Relaxed structures: MgCd3Hg2Te6

In MgCd3Hg2Te6, every Cd atom was replaced by Mn, Zn or Pb. Each began in the structure of MgCd3Hg2Te6, and the atoms and the lattice relaxed within its symmetry.

MgCd3Hg2Te6 (C2), relaxed in PBEsol (Quantum ESPRESSO):
{"group": "C2", "cell": {"a": 6.491, "b": 19.513, "c": 6.501, "beta": 90.0}, "sites": [["Cd", "2a", 0, 0.3337, 0], ["Cd", "2a", 0, 0.6663, 0], ["Cd", "2b", 0, 0.1665, 0.5], ["Hg", "2a", 0, 0.0001, 0], ["Hg", "2b", 0, 0.8333, 0.5], ["Mg", "2b", 0, 0.5, 0.5], ["Te", "4c", 0.247, 0.4173, 0.7483], ["Te", "4c", 0.2473, 0.583, 0.2528], ["Te", "4c", 0.2491, 0.2497, 0.249]]}

MgMn3Hg2Te6 (C2), spin-polarized, relaxed in PBEsol (Quantum ESPRESSO):
{"group": "C2", "cell": {"a": 6.352, "b": 19.084, "c": 6.377, "beta": 90.09}, "sites": [["Hg", "2a", 0, 0.9984, 0], ["Hg", "2b", 0, 0.1688, 0.5], ["Mg", "2b", 0, 0.4989, 0.5], ["Mn", "2a", 0, 0.3329, 0], ["Mn", "2a", 0, 0.6696, 0], ["Mn", "2b", 0, 0.8318, 0.5], ["Te", "4c", 0.237, 0.5858, 0.2423], ["Te", "4c", 0.2419, 0.7536, 0.7591], ["Te", "4c", 0.2473, 0.4105, 0.7454]]}

MgMn3Hg2Te6 (C2), spin-polarized, relaxed in r2SCAN (VASP):
{"group": "C2", "cell": {"a": 6.428, "b": 19.34, "c": 6.455, "beta": 90.04}, "sites": [["Hg", "2a", 0, 0.9987, 0], ["Hg", "2b", 0, 0.1684, 0.5], ["Mg", "2b", 0, 0.4991, 0.5], ["Mn", "2a", 0, 0.3334, 0], ["Mn", "2a", 0, 0.6684, 0], ["Mn", "2b", 0, 0.8323, 0.5], ["Te", "4c", 0.2389, 0.5846, 0.2462], ["Te", "4c", 0.2433, 0.7528, 0.7579], ["Te", "4c", 0.2462, 0.4125, 0.7445]]}

MgZn3Hg2Te6 (C2), relaxed in PBEsol (Quantum ESPRESSO):
{"group": "C2", "cell": {"a": 6.243, "b": 18.953, "c": 6.269, "beta": 90.04}, "sites": [["Hg", "2a", 0, 0.9959, 0], ["Hg", "2b", 0, 0.17, 0.5], ["Mg", "2b", 0, 0.5001, 0.5], ["Te", "4c", 0.2359, 0.5874, 0.2377], ["Te", "4c", 0.2395, 0.7544, 0.7615], ["Te", "4c", 0.245, 0.4082, 0.7422], ["Zn", "2a", 0, 0.332, 0], ["Zn", "2a", 0, 0.6714, 0], ["Zn", "2b", 0, 0.8306, 0.5]]}

MgZn3Hg2Te6 (C2), relaxed in r2SCAN (VASP):
{"group": "C2", "cell": {"a": 6.294, "b": 19.077, "c": 6.314, "beta": 90.02}, "sites": [["Hg", "2a", 0, 0.9961, 0], ["Hg", "2b", 0, 0.1699, 0.5], ["Mg", "2b", 0, 0.4998, 0.5], ["Te", "4c", 0.2346, 0.5871, 0.2388], ["Te", "4c", 0.2391, 0.7545, 0.7616], ["Te", "4c", 0.2443, 0.4084, 0.7419], ["Zn", "2a", 0, 0.3318, 0], ["Zn", "2a", 0, 0.6714, 0], ["Zn", "2b", 0, 0.8309, 0.5]]}

MgPb3Hg2Te6 (C2), unstable to distortion according to a learned potential, relaxed in PBEsol (Quantum ESPRESSO):
{"group": "C2", "cell": {"a": 6.748, "b": 21.022, "c": 6.768, "beta": 91.2}, "sites": [["Hg", "2a", 0, 0.0051, 0], ["Hg", "2b", 0, 0.1535, 0.5], ["Mg", "2b", 0, 0.5032, 0.5], ["Pb", "2a", 0, 0.3349, 0], ["Pb", "2a", 0, 0.6661, 0], ["Pb", "2b", 0, 0.8391, 0.5], ["Te", "4c", 0.2298, 0.2426, 0.2796], ["Te", "4c", 0.2434, 0.431, 0.7545], ["Te", "4c", 0.2452, 0.0754, 0.7397]]}

MgPb3Hg2Te6 (C2), unstable to distortion according to a learned potential, relaxed in r2SCAN (VASP):
{"group": "C2", "cell": {"a": 6.804, "b": 21.226, "c": 6.835, "beta": 91.35}, "sites": [["Hg", "2a", 0, 0.0052, 0], ["Hg", "2b", 0, 0.1531, 0.5], ["Mg", "2b", 0, 0.5035, 0.5], ["Pb", "2a", 0, 0.3356, 0], ["Pb", "2a", 0, 0.6659, 0], ["Pb", "2b", 0, 0.8387, 0.5], ["Te", "4c", 0.2283, 0.2424, 0.2788], ["Te", "4c", 0.2432, 0.4316, 0.7526], ["Te", "4c", 0.2459, 0.075, 0.7383]]}

MgMn3Hg2Te6 (C2), held on the lattice of MgCd3Hg2Te6, spin-polarized, relaxed in HSE06 (VASP):
{"group": "C2", "cell": {"a": 6.537, "b": 19.681, "c": 6.546, "beta": 90.0}, "sites": [["Hg", "2a", 0, 0.0009, 0], ["Hg", "2b", 0, 0.8322, 0.5], ["Mg", "2b", 0, 0.5007, 0.5], ["Mn", "2a", 0, 0.3322, 0], ["Mn", "2a", 0, 0.6667, 0], ["Mn", "2b", 0, 0.1672, 0.5], ["Te", "4c", 0.2423, 0.4159, 0.7521], ["Te", "4c", 0.2451, 0.248, 0.2446], ["Te", "4c", 0.2468, 0.5861, 0.2539]]}

MgMn3Hg2Te6 (C2), held on the lattice of MgCd3Hg2Te6, spin-polarized, relaxed in PBEsol (Quantum ESPRESSO):
{"group": "C2", "cell": {"a": 6.491, "b": 19.514, "c": 6.501, "beta": 90.0}, "sites": [["Hg", "2a", 0, 0.0015, 0], ["Hg", "2b", 0, 0.8309, 0.5], ["Mg", "2b", 0, 0.5013, 0.5], ["Mn", "2a", 0, 0.3307, 0], ["Mn", "2a", 0, 0.6675, 0], ["Mn", "2b", 0, 0.168, 0.5], ["Te", "4c", 0.2389, 0.4141, 0.7571], ["Te", "4c", 0.2418, 0.2466, 0.2415], ["Te", "4c", 0.2479, 0.5894, 0.2533]]}

MgMn3Hg2Te6 (C2), held on the lattice of MgCd3Hg2Te6, spin-polarized, relaxed in r2SCAN (VASP):
{"group": "C2", "cell": {"a": 6.541, "b": 19.67, "c": 6.552, "beta": 90.0}, "sites": [["Hg", "2a", 0, 0.0011, 0], ["Hg", "2b", 0, 0.8318, 0.5], ["Mg", "2b", 0, 0.501, 0.5], ["Mn", "2a", 0, 0.3315, 0], ["Mn", "2a", 0, 0.6666, 0], ["Mn", "2b", 0, 0.168, 0.5], ["Te", "4c", 0.2394, 0.4153, 0.7538], ["Te", "4c", 0.2439, 0.2473, 0.2425], ["Te", "4c", 0.2468, 0.5874, 0.2551]]}
